Relaxed structures: SrScPt2Ga2

Films of SrScPt2Ga2 were cut with (10-10) or (11-20) faces. Each has the bulk's composition, and bare surfaces. The in-plane lattice was held at the bulk's, and all atoms relaxed.

The (10-10) surface of SrScPt2Ga2 (P-3m1), 11.4 Å film, relaxed in r2SCAN:
18
Lattice="4.3949 0 0 0 7.4104 0 0 0 23.1203" pbc="T T F"
Ga 0 2.471 6.542
Pt 0 4.936 6.712
Sr 2.197 0.079 7.66
Sc 2.197 3.843 7.893
Pt 0 2.292 9.059
Ga 0 5.308 9.119
Ga 2.197 2.234 10.257
Pt 2.197 5.165 10.333
Sr 0 0 11.56
Sc 0 3.705 11.56
Pt 2.197 2.246 12.787
Ga 2.197 5.176 12.864
Ga 0 2.103 14.001
Pt 0 5.119 14.061
Sc 2.197 3.568 15.227
Sr 2.197 7.331 15.46
Pt 0 2.474 16.409
Ga 0 4.939 16.579

The (10-10) surface of SrScPt2Ga2 (P-3m1), 11.4 Å film, relaxed in PBEsol:
18
Lattice="4.3818 0 0 0 7.2753 0 0 0 23.1203" pbc="T T F"
Ga 0 2.416 6.529
Pt 0 4.875 6.715
Sr 2.191 0.076 7.7
Sc 2.191 3.777 7.871
Pt 0 2.256 9.059
Ga 0 5.19 9.128
Ga 2.191 2.202 10.257
Pt 2.191 5.059 10.337
Sr 0 0 11.56
Sc 0 3.638 11.56
Pt 2.191 2.216 12.783
Ga 2.191 5.074 12.863
Ga 0 2.085 13.993
Pt 0 5.019 14.061
Sc 2.191 3.499 15.25
Sr 2.191 7.2 15.42
Pt 0 2.4 16.406
Ga 0 4.86 16.592

The (11-20) surface of SrScPt2Ga2 (P-3m1), 8.8 Å film, relaxed in r2SCAN:
24
Lattice="7.4104 0 0 0 7.6122 0 0 0 19.573" pbc="T T F"
Ga 5.029 1.257 6.382
Ga 2.382 6.355 6.382
Sr 0 3.806 6.572
Pt 2.505 1.224 6.699
Sc 3.705 3.806 6.706
Pt 4.905 6.389 6.699
Sr 0 0 8.56
Pt 5.167 2.523 8.63
Pt 2.243 5.089 8.63
Ga 2.145 2.545 8.748
Ga 5.266 5.067 8.748
Sc 3.705 0 8.785
Ga 5.266 1.261 10.825
Sc 3.705 3.806 10.788
Ga 2.145 6.351 10.825
Pt 2.243 1.283 10.944
Pt 5.167 6.33 10.944
Sr 0 3.806 11.013
Sc 3.705 0 12.867
Pt 4.905 2.582 12.874
Pt 2.505 5.03 12.874
Sr 0 0 13.001
Ga 2.382 2.549 13.191
Ga 5.029 5.063 13.191

The (11-20) surface of SrScPt2Ga2 (P-3m1), 8.8 Å film, relaxed in PBEsol:
24
Lattice="7.2753 0 0 0 7.5896 0 0 0 19.573" pbc="T T F"
Ga 4.949 1.236 6.371
Ga 2.327 6.354 6.371
Sr 0 3.795 6.599
Pt 2.421 1.24 6.697
Sc 3.638 3.795 6.691
Pt 4.854 6.349 6.697
Sr 0 0 8.569
Pt 5.055 2.506 8.621
Pt 2.221 5.084 8.621
Sc 3.638 0 8.752
Ga 2.126 2.548 8.764
Ga 5.149 5.041 8.764
Ga 5.149 1.247 10.809
Sc 3.638 3.795 10.821
Ga 2.126 6.343 10.809
Pt 2.221 1.289 10.952
Sr 0 3.795 11.004
Pt 5.055 6.301 10.952
Sc 3.638 0 12.882
Pt 4.854 2.555 12.876
Pt 2.421 5.035 12.876
Sr 0 0 12.974
Ga 2.327 2.559 13.202
Ga 4.949 5.031 13.202
